Relaxed structures: Hg2SSe

In Hg2SSe, every Hg atom was replaced by Zn, Cd or Pb. Each began in the structure of Hg2SSe, and the atoms and the lattice relaxed within its symmetry.

Cd2SSe (R-3m), held on the lattice of Hg2SSe, relaxed in PBEsol (GPAW):
{"group": "R-3m", "cell": {"a": 3.938, "c": 19.383}, "sites": [["Cd", "6c", 0, 0, 0.2533], ["S", "3a", 0, 0, 0], ["Se", "3b", 0, 0, 0.5]]}
